Relaxed structures: HfTi2In

In HfTi2In, a fraction x of the Ti atoms was replaced by Zr. Every composition used one cell of 8 atoms with 4 of these sites, and the atoms and the lattice relaxed.

HfTi2In (P4/mmm), relaxed in r2SCAN (VASP):
{"group": "P4/mmm", "cell": {"a": 4.265, "c": 4.209}, "sites": [["Hf", "1a", 0, 0, 0], ["In", "1c", 0.5, 0.5, 0], ["Ti", "2e", 0, 0.5, 0.5]]}

HfTi2In (P4/mmm), relaxed in BEEF-vdW (VASP):
{"group": "P4/mmm", "cell": {"a": 4.292, "c": 4.214}, "sites": [["Hf", "1a", 0, 0, 0], ["In", "1c", 0.5, 0.5, 0], ["Ti", "2e", 0, 0.5, 0.5]]}

Hf2ZrTi3In2 (Fmmm), relaxed in PBEsol (GPAW):
{"group": "Fmmm", "cell": {"a": 8.451, "b": 8.526, "c": 8.535}, "sites": [["Hf", "8d", 0.25, 0, 0.25], ["In", "8e", 0.25, 0.25, 0], ["Ti", "4a", 0, 0, 0], ["Ti", "8c", 0, 0.25, 0.25], ["Zr", "4b", 0, 0, 0.5]]}

Hf2ZrTi3In2 (Fmmm), relaxed in BEEF-vdW (VASP):
{"group": "Fmmm", "cell": {"a": 8.594, "b": 8.653, "c": 8.682}, "sites": [["Hf", "8d", 0.25, 0, 0.25], ["In", "8e", 0.25, 0.25, 0], ["Ti", "4a", 0, 0, 0], ["Ti", "8c", 0, 0.25, 0.25], ["Zr", "4b", 0, 0, 0.5]]}

HfZrTiIn (Pmmm), relaxed in r2SCAN (VASP):
{"group": "Pmmm", "cell": {"a": 4.333, "b": 4.358, "c": 4.362}, "sites": [["Hf", "1a", 0, 0, 0], ["In", "1d", 0.5, 0, 0.5], ["Ti", "1f", 0.5, 0.5, 0], ["Zr", "1g", 0, 0.5, 0.5]]}

HfZrTiIn (Pmmm), relaxed in PBEsol (GPAW):
{"group": "Pmmm", "cell": {"a": 4.292, "b": 4.299, "c": 4.308}, "sites": [["Hf", "1a", 0, 0, 0], ["In", "1d", 0.5, 0, 0.5], ["Ti", "1f", 0.5, 0.5, 0], ["Zr", "1g", 0, 0.5, 0.5]]}

HfZrTiIn (Pmmm), relaxed in BEEF-vdW (VASP):
{"group": "Pmmm", "cell": {"a": 4.354, "b": 4.372, "c": 4.388}, "sites": [["Hf", "1a", 0, 0, 0], ["In", "1d", 0.5, 0, 0.5], ["Ti", "1f", 0.5, 0.5, 0], ["Zr", "1g", 0, 0.5, 0.5]]}

Hf2Zr3TiIn2 (Fmmm), relaxed in PBEsol (GPAW):
{"group": "Fmmm", "cell": {"a": 8.686, "b": 8.688, "c": 8.713}, "sites": [["Hf", "8e", 0.25, 0.25, 0], ["In", "8c", 0, 0.25, 0.25], ["Ti", "4b", 0, 0, 0.5], ["Zr", "4a", 0, 0, 0], ["Zr", "8d", 0.25, 0, 0.25]]}

Hf2Zr3TiIn2 (Fmmm), relaxed in BEEF-vdW (VASP):
{"group": "Fmmm", "cell": {"a": 8.83, "b": 8.831, "c": 8.87}, "sites": [["Hf", "8e", 0.25, 0.25, 0], ["In", "8c", 0, 0.25, 0.25], ["Ti", "4b", 0, 0, 0.5], ["Zr", "4a", 0, 0, 0], ["Zr", "8d", 0.25, 0, 0.25]]}

HfZr2In (P4/mmm), relaxed in PBEsol (GPAW):
{"group": "P4/mmm", "cell": {"a": 4.397, "c": 4.382}, "sites": [["Hf", "1a", 0, 0, 0], ["In", "1c", 0.5, 0.5, 0], ["Zr", "2e", 0, 0.5, 0.5]]}

HfZr2In (P4/mmm), relaxed in BEEF-vdW (VASP):
{"group": "P4/mmm", "cell": {"a": 4.476, "c": 4.451}, "sites": [["Hf", "1a", 0, 0, 0], ["In", "1c", 0.5, 0.5, 0], ["Zr", "2e", 0, 0.5, 0.5]]}
